Relaxed structures: In2GaTe3

Films of In2GaTe3 with (100) faces were cut to different thicknesses. Each has the bulk's composition, and bare surfaces. Indices refer to the conventional cell of the ordered crystal (I4/mmm). On the cubic axes of the simpler crystal in which Ga and In aren't told apart, (100) is of the type {110}. The in-plane lattice was held at the bulk's, and all atoms relaxed.

In2GaTe3 (I4/mmm), relaxed in PBEsol (GPAW):
{"group": "I4/mmm", "cell": {"a": 4.287, "c": 17.974}, "sites": [["Ga", "2a", 0, 0, 0], ["In", "4e", 0, 0, 0.3339], ["Te", "2b", 0, 0, 0.5], ["Te", "4e", 0, 0, 0.1644]]}

The (100) surface of In2GaTe3 (I4/mmm), 4.3 Å film, relaxed in r2SCAN (VASP):
12
Lattice="18.1499 0 0 0 4.361 0 0 0 15.1433" pbc="T T F"
Te 0 2.181 5.5
Te 6.85 2.181 6.555
Te 11.3 2.181 6.555
In 2.969 2.181 6.658
In 15.18 2.181 6.658
Ga 0 0 7.16
Ga 9.075 2.181 7.984
In 6.106 0 8.485
In 12.044 0 8.485
Te 2.225 0 8.588
Te 15.925 0 8.588
Te 9.075 0 9.644

The (100) surface of In2GaTe3 (I4/mmm), 4.3 Å film, relaxed in PBEsol (GPAW):
12
Lattice="17.973 0 0 0 4.2871 0 0 0 15.1433" pbc="T T F"
Te 0 2.144 5.673
Te 6.659 2.144 6.462
Te 11.314 2.144 6.462
In 3.003 2.144 6.734
In 14.97 2.144 6.734
Ga 0 0 7.341
Ga 8.986 2.144 7.803
In 5.984 0 8.409
In 11.989 0 8.409
Te 2.327 0 8.682
Te 15.646 0 8.682
Te 8.986 0 9.471

The (100) surface of In2GaTe3 (I4/mmm), 6.4 Å film, relaxed in r2SCAN (VASP):
18
Lattice="18.1499 0 0 0 4.361 0 0 0 17.2867" pbc="T T F"
In 3.092 2.181 6.355
Te 6.518 2.181 6.422
Te 11.632 2.181 6.422
In 15.057 2.181 6.355
Te 0 2.181 6.767
Ga 9.075 2.181 6.937
Ga 0 0 8.643
Te 3.199 0 8.643
In 6.119 0 8.643
Te 9.075 0 8.643
In 12.031 0 8.643
Te 14.951 0 8.643
Ga 9.075 2.181 10.349
Te 0 2.181 10.52
In 3.092 2.181 10.932
Te 6.518 2.181 10.864
Te 11.632 2.181 10.864
In 15.057 2.181 10.932

The (100) surface of In2GaTe3 (I4/mmm), 6.4 Å film, relaxed in PBEsol (GPAW):
18
Lattice="17.973 0 0 0 4.2871 0 0 0 17.2867" pbc="T T F"
In 3.061 2.144 6.416
Te 6.389 2.144 6.437
Te 11.584 2.144 6.437
In 14.912 2.144 6.416
Te 0 2.144 6.764
Ga 8.986 2.144 6.901
Ga 0 0 8.643
Te 3.088 0 8.643
In 6.042 0 8.643
Te 8.986 0 8.643
In 11.931 0 8.643
Te 14.885 0 8.643
Ga 8.986 2.144 10.386
Te 0 2.144 10.523
Te 6.389 2.144 10.85
Te 11.584 2.144 10.85
In 3.061 2.144 10.871
In 14.912 2.144 10.871

The (100) surface of In2GaTe3 (I4/mmm), 8.6 Å film, relaxed in r2SCAN (VASP):
24
Lattice="18.1499 0 0 0 4.361 0 0 0 19.43" pbc="T T F"
Te 0 2.181 6.011
In 3.118 2.181 6.228
In 15.032 2.181 6.228
Te 6.663 2.181 6.543
Te 11.487 2.181 6.543
Ga 9.075 2.181 7.617
Ga 0 0 7.791
Te 3.101 0 8.54
In 6.041 0 8.502
In 12.109 0 8.502
Te 15.049 0 8.54
Te 9.075 0 9.201
Te 0 2.181 10.229
In 3.034 2.181 10.928
Te 5.974 2.181 10.89
Te 12.176 2.181 10.89
In 15.116 2.181 10.928
Ga 9.075 2.181 11.639
Ga 0 0 11.813
Te 2.412 0 12.887
Te 15.738 0 12.887
In 5.957 0 13.202
In 12.193 0 13.202
Te 9.075 0 13.419

The (100) surface of In2GaTe3 (I4/mmm), 8.6 Å film, relaxed in PBEsol (GPAW):
24
Lattice="17.973 0 0 0 4.2871 0 0 0 19.43" pbc="T T F"
Te 0 2.144 6.082
In 3.091 2.144 6.377
In 14.882 2.144 6.377
Te 6.545 2.144 6.486
Te 11.428 2.144 6.486
Ga 8.986 2.144 7.553
Ga 0 0 7.879
In 5.971 0 8.455
In 12.002 0 8.455
Te 3.023 0 8.611
Te 14.95 0 8.611
Te 8.986 0 9.188
Te 0 2.144 10.242
Te 5.964 2.144 10.819
Te 12.009 2.144 10.819
In 3.015 2.144 10.975
In 14.958 2.144 10.975
Ga 8.986 2.144 11.551
Ga 0 0 11.877
Te 2.442 0 12.944
Te 15.531 0 12.944
In 5.895 0 13.053
In 12.078 0 13.053
Te 8.986 0 13.347
